AuNi4In3 (P-6m2)

AuNi4In3 was modelled from AuAg4In3 (P-6m2; itself made from Ag by substitution) by replacing Ag by Pd, then replacing Pd by Ni.

VASP relaxed the cell in PBEsol, with PBE PAW potentials (Ni, In_d, Au), a 500 eV cutoff, Gaussian smearing of 0.1 eV. That geometry also served for PBE (GPAW). A copy was also relaxed with the machine-learned potential PET-OMat-S and r2SCAN (our DFT code).

Computing times, on virtual CPUs of a shared Intel Xeon (Granite Rapids) server
Method | k-points | One run
PBEsol (VASP) | 13×13×2 | not given
PBE (GPAW) | 13×13×2 | 5.7 min on 6 CPUs
r2SCAN (our DFT code) | 13×13×2 | not given
PET-OMat-S | n/a | under 1 s on 1 CPU
One run is the wall time to compute the 8-atom cell from scratch, at fixed geometry with those k-points, plus any analysis of its bands, orbitals and charges, which differs between methods.

A machine-learned potential finds that this structure, once disturbed, distorts and gains at least 226 meV per atom. The density of states is a broadened average over interpolated bands, and can be 20% or more from the value at the Fermi level itself. The spins were started parallel, and another order may lie lower.

The crystal is hexagonal (P-6m2). Its primitive cell in fractional coordinates:
a, b, c = 2.93, 2.93, 17.54 Å; α, β, γ = 90°, 90°, 120°
Ni 0 0 0.6151
Ni 0.3333 0.6667 0.7109
Ni 0 0 0.3849
Ni 0.3333 0.6667 0.2891
In 0 0 0.8289
In 0.6667 0.3333 0
In 0 0 0.1711
Au 0.6667 0.3333 0.5

Formation energy (eV/atom): PBEsol gives 0.305, PET-OMat-S gives 0.288
Spin moment per atom (μB): PBEsol gives 0.21, r2SCAN gives 0.30, PBE gives 0.22
Volume per atom (Å³): PBEsol gives 16.30, PET-OMat-S gives 17.47
Density of states at E_F (states/eV per atom): PBEsol gives 1.07, r2SCAN gives 0.61, PBE gives 0.98

It has no band gap in PBEsol, and the states at the Fermi level are mainly Ni d.

At 0 K, PET-OMat-S finds a vibration that is very soft or unstable. In PBEsol it is unstable against its elements.